MgNi4P2 (R-3m)

The starting structure is a calculated one from the Alexandria database (agm003456721).

Our DFT code relaxed the cell in r2SCAN, with our DFT code's soft PAW datasets, plane waves to 500 eV, Gaussian smearing of 0.1 eV. That geometry also served for the hybrid HSE06 (our DFT code). A copy was also relaxed with PBEsol (our DFT code) and the machine-learned potential PET-OMat-S.

Computing times, on virtual CPUs of a shared AMD EPYC server
Method | k-points | One run
r2SCAN (our DFT code) | 12×12×12 | 1.7 min on 1 CPU
r2SCAN (VASP) | 12×12×12 | not given
PBEsol (our DFT code) | 12×12×12 | 67 s on 1 CPU
r2SCAN+rVV10 (our DFT code) | 12×12×12 | 53 s on 1 CPU
HSE06 (our DFT code) | 11×11×11 | 65 s on 16 CPUs
PET-OMat-S | n/a | under 1 s on 1 CPU
PBEsol+DMFT (w2dynamics) | 10×10×10 | not given
One run is the wall time to compute the 7-atom cell from scratch, at fixed geometry with those k-points, plus any analysis of its bands, orbitals and charges, which differs between methods. DMFT's k-points and times are for primitive cells, which can have fewer atoms, and one run covers its bands and all the iterations of its loop.

The properties listed below are for a state with no moment on Ni. The formation energy's elemental references include orthorhombic P. HSE06 tends to make a metal's bands too wide and its moments too large, so a GGA is often nearer to measurement. The density of states is a broadened average over interpolated bands, and can be 20% or more from the value at the Fermi level itself.

data_MgNi4P2
_symmetry_space_group_name_H-M 'R-3m'
_symmetry_Int_Tables_number 166
_cell_length_a 3.766
_cell_length_b 3.766
_cell_length_c 21.408
_cell_angle_alpha 90
_cell_angle_beta 90
_cell_angle_gamma 120
loop_
_atom_site_label
_atom_site_fract_x
_atom_site_fract_y
_atom_site_fract_z
Mg1 0 0 0
P1 0 0 0.2418
Ni1 0 0 0.1368
Ni2 0 0 0.4156

At 0 K, PBEsol finds no imaginary vibration at the zone centre.

Property | r2SCAN | HSE06 | PBEsol | PET-OMat-S
Formation energy (eV/atom) | −0.466 | n/a | −0.508 | −0.459
Volume per atom (Å³) | 12.52 | n/a | 12.41 | 12.73
Bulk modulus (GPa) | n/a | n/a | 129 | 115
Density of states at E_F (states/eV per atom) | 0.54 | 0.42 | 0.55 | n/a
Shear modulus (GPa) | n/a | n/a | 46 | 35
Debye temperature from elasticity (K) | n/a | n/a | 397 | 347
Highest phonon at Γ (cm⁻¹) | n/a | n/a | 395 | 377

It has no band gap in r2SCAN, and the states at the Fermi level are mainly Ni d. It has none in HSE06 either. Dynamical mean-field theory (PBEsol+DMFT in w2dynamics; U = 8.5 eV and J = 0.93 eV on Ni d; a static U of 2 eV on P p) describes the paramagnet at 600 K. Such results depend on U and J, and some true Mott insulators stay metals. The paramagnet is a Fermi liquid. It has a mass enhancement of 1.3 and no large unscreened d moment.